Computed properties of NaAcPb2Se3S (Imm2)

This crystal was modelled from NaAcPb2S4 (I4/mmm) by rearranging the Na and Pb atoms into a pattern of space group I-4m2, then replacing 75% of the S by Se in an ordered pattern.

Method
Structure relaxed by HSE06 in the program VASP. Relaxed separately: r2SCAN (VASP) and the machine-learned potential SevenNet-l3i5.

Computing times, on virtual CPUs of a shared AMD EPYC server
Method | k-points | One run
HSE06 (VASP) | 3×3×3 | 6 min on 16 CPUs
r2SCAN (VASP) | 6×6×6 | 4 min on 4 CPUs
TASK (VASP) | 6×6×6 | 5.7 min on 2 CPUs
SevenNet-l3i5 | n/a | under 1 s on 1 CPU
One run is the wall time to compute the 8-atom cell from scratch, at fixed geometry with those k-points, plus any analysis of its bands, orbitals and charges, which differs between methods. Semilocal runs correct the energies, forces and stresses of HSE06 (VASP) for a coarse k-mesh, and a single run's time leaves them out.

Spin-orbit coupling is left out of the properties listed below, though the crystal holds Ac and Pb. The formation energy's elemental references include the S8 molecule. The HSE06 k-mesh is coarse, which can put its gap about 0.05 eV off.

Structure
data_NaAcPb2Se3S
_symmetry_space_group_name_H-M 'Imm2'
_symmetry_Int_Tables_number 44
_cell_length_a 6.103
_cell_length_b 6.164
_cell_length_c 12.292
_cell_angle_alpha 90
_cell_angle_beta 90
_cell_angle_gamma 90
loop_
_atom_site_label
_atom_site_fract_x
_atom_site_fract_y
_atom_site_fract_z
Pb1 0 0 0.0002
Se1 0.5 0 0.0005
S1 0.5 0 0.4981
Se2 0 0 0.7498
Se3 0 0 0.2512
Na1 0 0.5 0.2447
Pb2 0.5 0 0.2549
Ac1 0 0 0.5006

Properties
Band gap (eV): HSE06 gives 1.43, r2SCAN gives 1.30
Formation energy (eV/atom): HSE06 gives −1.267, r2SCAN gives −1.353, SevenNet-l3i5 gives −1.150
Volume per atom (Å³): HSE06 gives 28.90, r2SCAN gives 29.03, SevenNet-l3i5 gives 29.30
Harmonic-mean electron mass (m_e): r2SCAN gives 0.300

In HSE06 the gap is nearly direct. TASK in the program VASP disagrees on the band gap, giving 1.90 eV. PBEsol in the program VASP disagrees on the band gap, giving 0.92 eV.

Stability
At 0 K, SevenNet-l3i5 finds it unstable, with imaginary vibration at the zone centre (down to 26i cm⁻¹).